Trigonal ZrTi2Te6 from first principles

The starting structure is a calculated one from the Alexandria database (agm005755666).

The geometry is from r2SCAN+rVV10 (VASP, 450 eV cutoff) under symmetry constraints. Single-point runs followed with the hybrid HSE06 (VASP) and LDA (VASP). Values from rev-vdW-DF2 (Quantum ESPRESSO) follow a separate relaxation.

Computing times, on virtual CPUs of a shared AMD EPYC server
Method | k-points | One run
r2SCAN+rVV10 (VASP) | 6×6×5 | not given
rev-vdW-DF2 (Quantum ESPRESSO) | 6×6×5 | 2.5 min on 8 CPUs
LDA (VASP) | 6×6×5 | not given
SCAN+rVV10 (VASP) | 6×6×5 | not given
HSE06 (VASP) | 6×6×6 | not given
PBEsol+DMFT (w2dynamics) | 6×6×6 | not given
One run is the wall time to compute the 9-atom cell from scratch, at fixed geometry with those k-points, plus any analysis of its bands, orbitals and charges, which differs between methods. HSE06 (VASP) takes its exact exchange from every second k-point along each axis. DMFT's k-points and times are for primitive cells, which can have fewer atoms, and one run covers its bands and all the iterations of its loop.

HSE06 tends to make a metal's bands too wide and its moments too large, so a GGA is often nearer to measurement. The density of states is a broadened average over interpolated bands, and can be 20% or more from the value at the Fermi level itself.

data_ZrTi2Te6
_symmetry_space_group_name_H-M 'P-31m'
_symmetry_Int_Tables_number 162
_cell_length_a 6.702
_cell_length_b 6.702
_cell_length_c 6.63
_cell_angle_alpha 90
_cell_angle_beta 90
_cell_angle_gamma 120
loop_
_atom_site_label
_atom_site_fract_x
_atom_site_fract_y
_atom_site_fract_z
Ti1 0.3333 0.6667 0
Zr1 0 0 0
Te1 0 0.3444 0.2588

Formation energy (eV/atom): r2SCAN+rVV10 gives −0.898, rev-vdW-DF2 gives −0.783
Volume per atom (Å³): r2SCAN+rVV10 gives 28.65, rev-vdW-DF2 gives 27.97
Density of states at E_F (states/eV per atom): r2SCAN+rVV10 gives 0.39, HSE06 gives 0.24, rev-vdW-DF2 gives 0.46, LDA gives 0.50

It has no band gap in r2SCAN+rVV10, and the states at the Fermi level are mainly Ti d and Te p. It has none in HSE06 either. Dynamical mean-field theory (PBEsol+DMFT in w2dynamics; U = 3.7 eV and J = 0.57 eV on Ti d; a static U of 2 eV on Te p) describes the paramagnet at 600 K. Such results depend on U and J, and some true Mott insulators stay metals. The paramagnet is a Fermi liquid. It has a mass enhancement of 1.1 and no large unscreened d moment.